Relaxed structures: Ta4W2Mo3

In Ta4W2Mo3, one Mo atom in 12 (8-fold site) was replaced by Ti or Cr. All runs used one cell of 36 atoms, in which the atoms and the lattice relaxed.

Ta4W2Mo3 (P-3m1), relaxed in vdW-DF3-opt1 (Quantum ESPRESSO):
{"group": "P-3m1", "cell": {"a": 4.52, "c": 8.333}, "sites": [["Mo", "1a", 0, 0, 0], ["Mo", "2d", "1/3", "2/3", 0.5494], ["Ta", "2c", 0, 0, 0.3298], ["Ta", "2d", "1/3", "2/3", 0.8893], ["W", "2d", "1/3", "2/3", 0.2267]]}

Ti substituting for Mo (8-fold site) in Ta4W2Mo3 (P-3m1), 1 in 12, relaxed in r2SCAN (our DFT code):
{"group": "P-3m1", "cell": {"a": 9.078, "c": 8.389}, "sites": [["Mo", "2d", "1/3", "2/3", 0.4494], ["Mo", "3e", 0, 0.5, 0], ["Mo", "6i", 0.1666, 0.3333, 0.5486], ["Ta", "2c", 0, 0, 0.3314], ["Ta", "2d", "1/3", "2/3", 0.1125], ["Ta", "6i", 0.0006, 0.5003, 0.3292], ["Ta", "6i", 0.169, 0.338, 0.8883], ["Ti", "1a", 0, 0, 0], ["W", "2d", "1/3", "2/3", 0.7723], ["W", "6i", 0.1649, 0.3297, 0.2249]]}

Ti substituting for Mo (8-fold site) in Ta4W2Mo3 (P-3m1), 1 in 12, relaxed in PBEsol (our DFT code):
{"group": "P-3m1", "cell": {"a": 9.032, "c": 8.318}, "sites": [["Mo", "2d", "1/3", "2/3", 0.5506], ["Mo", "3e", 0, 0.5, 0], ["Mo", "6i", 0.1667, 0.3334, 0.4507], ["Ta", "2c", 0, 0, 0.3318], ["Ta", "2d", "1/3", "2/3", 0.8876], ["Ta", "6i", 0.0006, 0.5003, 0.6702], ["Ta", "6i", 0.1686, 0.3372, 0.1116], ["Ti", "1a", 0, 0, 0], ["W", "2d", "1/3", "2/3", 0.2273], ["W", "6i", 0.1652, 0.3305, 0.7748]]}

Ti substituting for Mo (8-fold site) in Ta4W2Mo3 (P-3m1), 1 in 12, relaxed in vdW-DF3-opt1 (Quantum ESPRESSO):
{"group": "P-3m1", "cell": {"a": 9.044, "c": 8.335}, "sites": [["Mo", "2d", "1/3", "2/3", 0.5506], ["Mo", "3e", 0, 0.5, 0], ["Mo", "6i", 0.1667, 0.3334, 0.4507], ["Ta", "2c", 0, 0, 0.3317], ["Ta", "2d", "1/3", "2/3", 0.8877], ["Ta", "6i", 0.0007, 0.5003, 0.6701], ["Ta", "6i", 0.1685, 0.337, 0.1115], ["Ti", "1a", 0, 0, 0], ["W", "2d", "1/3", "2/3", 0.2271], ["W", "6i", 0.1652, 0.3305, 0.7749]]}

Ti substituting for Mo (8-fold site) in Ta4W2Mo3 (P-3m1), 1 in 12, relaxed in r2SCAN+SOC (our DFT code):
{"group": "P-3m1", "cell": {"a": 9.082, "c": 8.381}, "sites": [["Mo", "2d", "1/3", "2/3", 0.4493], ["Mo", "3e", 0, 0.5, 0], ["Mo", "6i", 0.1666, 0.3333, 0.5488], ["Ta", "2c", 0, 0, 0.3314], ["Ta", "2d", "1/3", "2/3", 0.1123], ["Ta", "6i", 0.0006, 0.5003, 0.3291], ["Ta", "6i", 0.1689, 0.3378, 0.8883], ["Ti", "1a", 0, 0, 0], ["W", "2d", "1/3", "2/3", 0.7723], ["W", "6i", 0.165, 0.3299, 0.2249]]}

Ti substituting for Mo (8-fold site) in Ta4W2Mo3 (P-3m1), 1 in 12, relaxed in HSE06 (our DFT code):
{"group": "P-3m1", "cell": {"a": 9.053, "c": 8.39}, "sites": [["Mo", "2d", "1/3", "2/3", 0.4497], ["Mo", "3e", 0, 0.5, 0], ["Mo", "6i", 0.1664, 0.3329, 0.5475], ["Ta", "2c", 0, 0, 0.3308], ["Ta", "2d", "1/3", "2/3", 0.1126], ["Ta", "6i", 0.0005, 0.5003, 0.3287], ["Ta", "6i", 0.1695, 0.339, 0.8883], ["Ti", "1a", 0, 0, 0], ["W", "2d", "1/3", "2/3", 0.7711], ["W", "6i", 0.1643, 0.3286, 0.2247]]}

Cr substituting for Mo (8-fold site) in Ta4W2Mo3 (P-3m1), 1 in 12, relaxed in r2SCAN (our DFT code):
{"group": "P-3m1", "cell": {"a": 9.06, "c": 8.354}, "sites": [["Cr", "1a", 0, 0, 0], ["Mo", "2d", "1/3", "2/3", 0.5489], ["Mo", "3e", 0, 0.5, 0], ["Mo", "6i", 0.1663, 0.3327, 0.451], ["Ta", "2c", 0, 0, 0.326], ["Ta", "2d", "1/3", "2/3", 0.8898], ["Ta", "6i", 0.0002, 0.5001, 0.3288], ["Ta", "6i", 0.1652, 0.3303, 0.1098], ["W", "2d", "1/3", "2/3", 0.2268], ["W", "6i", 0.1661, 0.3322, 0.7741]]}

Cr substituting for Mo (8-fold site) in Ta4W2Mo3 (P-3m1), 1 in 12, relaxed in PBEsol (our DFT code):
{"group": "P-3m1", "cell": {"a": 9.012, "c": 8.294}, "sites": [["Cr", "1a", 0, 0, 0], ["Mo", "2d", "1/3", "2/3", 0.5494], ["Mo", "3e", 0, 0.5, 0], ["Mo", "6i", 0.1664, 0.3327, 0.4505], ["Ta", "2c", 0, 0, 0.3269], ["Ta", "2d", "1/3", "2/3", 0.8897], ["Ta", "6i", 0.0001, 0.5001, 0.3294], ["Ta", "6i", 0.1653, 0.3305, 0.1099], ["W", "2d", "1/3", "2/3", 0.2266], ["W", "6i", 0.1661, 0.3322, 0.7742]]}

Cr substituting for Mo (8-fold site) in Ta4W2Mo3 (P-3m1), 1 in 12, relaxed in vdW-DF3-opt1 (Quantum ESPRESSO):
{"group": "P-3m1", "cell": {"a": 9.024, "c": 8.314}, "sites": [["Cr", "1a", 0, 0, 0], ["Mo", "2d", "1/3", "2/3", 0.5494], ["Mo", "3e", 0, 0.5, 0], ["Mo", "6i", 0.1664, 0.3327, 0.4505], ["Ta", "2c", 0, 0, 0.3269], ["Ta", "2d", "1/3", "2/3", 0.8898], ["Ta", "6i", 0.0001, 0.5001, 0.3294], ["Ta", "6i", 0.1652, 0.3304, 0.1098], ["W", "2d", "1/3", "2/3", 0.2265], ["W", "6i", 0.1661, 0.3322, 0.7743]]}

Cr substituting for Mo (8-fold site) in Ta4W2Mo3 (P-3m1), 1 in 12, relaxed in r2SCAN+SOC (our DFT code):
{"group": "P-3m1", "cell": {"a": 9.061, "c": 8.35}, "sites": [["Cr", "1a", 0, 0, 0], ["Mo", "2d", "1/3", "2/3", 0.5491], ["Mo", "3e", 0, 0.5, 0], ["Mo", "6i", 0.1663, 0.3327, 0.4508], ["Ta", "2c", 0, 0, 0.326], ["Ta", "2d", "1/3", "2/3", 0.8898], ["Ta", "6i", 0.0002, 0.5001, 0.3288], ["Ta", "6i", 0.1651, 0.3303, 0.1098], ["W", "2d", "1/3", "2/3", 0.2267], ["W", "6i", 0.1661, 0.3323, 0.7741]]}

Cr substituting for Mo (8-fold site) in Ta4W2Mo3 (P-3m1), 1 in 12, relaxed in HSE06 (our DFT code):
{"group": "P-3m1", "cell": {"a": 9.038, "c": 8.346}, "sites": [["Cr", "1a", 0, 0, 0], ["Mo", "2d", "1/3", "2/3", 0.4523], ["Mo", "3e", 0, 0.5, 0], ["Mo", "6i", 0.1663, 0.3326, 0.5481], ["Ta", "2c", 0, 0, 0.3248], ["Ta", "2d", "1/3", "2/3", 0.1097], ["Ta", "6i", 0.0003, 0.5002, 0.6718], ["Ta", "6i", 0.1648, 0.3296, 0.8904], ["W", "2d", "1/3", "2/3", 0.7723], ["W", "6i", 0.1664, 0.3328, 0.227]]}
